Relaxed structures: SnSi7C8

One point defect at a time was put into SnSi7C8: C vacancy (next to 3 Si and 1 Sn); H interstitial. The perfect cell has 32 atoms. Its lattice was held, and the atoms relaxed.

A neutral C vacancy (next to 3 Si and 1 Sn) in SnSi7C8 (F-43m), 32-atom cell, relaxed in LDA:
31
Lattice="0 -4.4154 4.4154 0 -4.4154 -4.4154 8.8307 0 0" pbc="T T T"
C 5.378 -3.454 -3.357
Si 8.829 -4.417 -2.197
Si 4.445 -4.421 -2.066
C 1.084 -5.451 -1.098
C 3.265 -3.331 -1.084
C 5.543 -5.562 -1.032
C 7.798 -3.395 -1.021
C 5.378 -1.059 -0.962
Si 4.376 -6.669 0.027
Si 0.032 -6.599 -0.048
Si 2.165 -4.426 0.011
Si 6.667 -4.435 0.02
Si 4.445 -2.349 0.006
Si 8.829 -2.218 0.002
Si 6.591 -0.028 0.028
C 7.858 -5.425 1.009
C 1.084 -3.318 1.036
C 1.059 -7.693 1.103
C 3.292 -5.532 1.117
C 5.543 -3.383 1.146
C 7.713 -1.118 1.118
Sn 2.486 -1.916 1.916
Si 2.179 -6.622 2.206
Sn 6.619 -6.612 2.197
Si 0.032 -4.367 2.184
Si 6.623 -2.231 2.231
Si 4.376 -4.443 2.254
C 1.059 -5.518 3.277
C 7.714 -3.328 3.328
C 3.347 -3.366 3.366
Si 2.09 -4.338 4.338

A neutral H interstitial in SnSi7C8 (F-43m), 32-atom cell, relaxed in LDA:
33
Lattice="0 -4.4154 4.4154 0 -4.4154 -4.4154 8.8307 0 0" pbc="T T T"
Si 2.22 -4.425 -4.398
Si 6.555 -4.442 -4.381
C 3.385 -5.442 -3.382
C 5.415 -3.393 -3.378
C 7.704 -5.522 -3.297
Si 6.506 -6.502 -2.224
Si 4.383 -4.404 -2.213
Si 8.815 -4.414 -2.195
Si 2.204 -2.233 -2.213
Sn 6.611 -2.219 -2.197
C 5.476 -5.485 -1.064
C 3.291 -3.319 -1.098
C 1.117 -1.152 -1.068
C 3.382 -7.815 -1.008
C 1.008 -5.44 -1.031
C 7.798 -3.403 -1.01
C 5.416 -1.03 -1.02
Si 0.011 -6.611 -0.015
Si 4.39 -6.64 0.023
Si 2.189 -4.429 0.001
Si 6.625 -4.403 0.021
Si 4.39 -2.196 0.003
Si 8.808 -2.247 0.028
C 7.804 -5.462 1.018
C 1.022 -3.411 1.033
C 1.084 -7.738 1.092
C 3.292 -5.526 1.115
C 5.5 -3.296 1.125
Si 0.132 -4.552 2.148
Si 4.394 -4.419 2.229
Sn 2.205 -2.215 2.213
H 7.405 -3.668 2.267
C 7.67 -3.338 3.329
